Rb2AlGaS4 (C2)

This crystal was built from RbAlS2 (Ama2) by making a 1 + 1 superlattice of Al and Ga (100) planes (on the ordered crystal's own axes).

How was it computed?
The geometry is from HSE06 (VASP, 450 eV cutoff) under symmetry constraints. Single-point runs followed with SCAN (GPAW) and TASK (GPAW). Values from r2SCAN (VASP) follow a separate relaxation.

Computing times, on virtual CPUs of a shared Intel Xeon server
Method | k-points | One run
HSE06 (VASP) | 2×2×2 | not given
r2SCAN (VASP) | 5×5×5 | not given
SCAN (GPAW) | 5×5×5 | 3.3 min on 4 CPUs
TASK (GPAW) | 5×5×5 | 2.8 min on 4 CPUs
HSEsol (VASP) | 3×3×3 | not given
One run is the wall time to compute the 8-atom cell from scratch, at fixed geometry with those k-points, plus any analysis of its bands, orbitals and charges, which differs between methods. Semilocal runs correct the energies, forces and stresses of HSE06 (VASP) for a coarse k-mesh, and a single run's time leaves them out.

The formation energy's elemental references include the S8 molecule. TASK is a meta-GGA for band gaps, whose exchange depends strongly on the kinetic energy density, with LDA correlation. The HSE06 k-mesh is coarse, which can put its gap about 0.1 eV off.

Where are the atoms?
data_Rb2AlGaS4
_symmetry_space_group_name_H-M 'C2'
_symmetry_Int_Tables_number 5
_cell_length_a 12.44
_cell_length_b 7.175
_cell_length_c 5.876
_cell_angle_alpha 90
_cell_angle_beta 91.36
_cell_angle_gamma 90
loop_
_atom_site_label
_atom_site_fract_x
_atom_site_fract_y
_atom_site_fract_z
Ga1 0 0.3968 0
Al1 0 0.3941 0.5
S1 0.1044 0.5521 0.2595
S2 0.0948 0.2173 0.7519
Rb1 0.1798 0.0013 0.2505

What does the calculation predict?
Property | Method and value
Band gap (eV) | HSE06 gives 4.08, r2SCAN gives 3.57, SCAN gives 3.46, TASK gives 4.82
Formation energy (eV/atom) | HSE06 gives −1.267, r2SCAN gives −1.347
Volume per atom (Å³) | HSE06 gives 32.77, r2SCAN gives 31.82
Harmonic-mean electron mass (m_e) | r2SCAN gives 0.412

In HSE06 the gap is indirect; the conduction edge is mainly S s and Ga s. The machine-learned potential PET-OMat-S has no result, as it relaxes the crystal to another structure.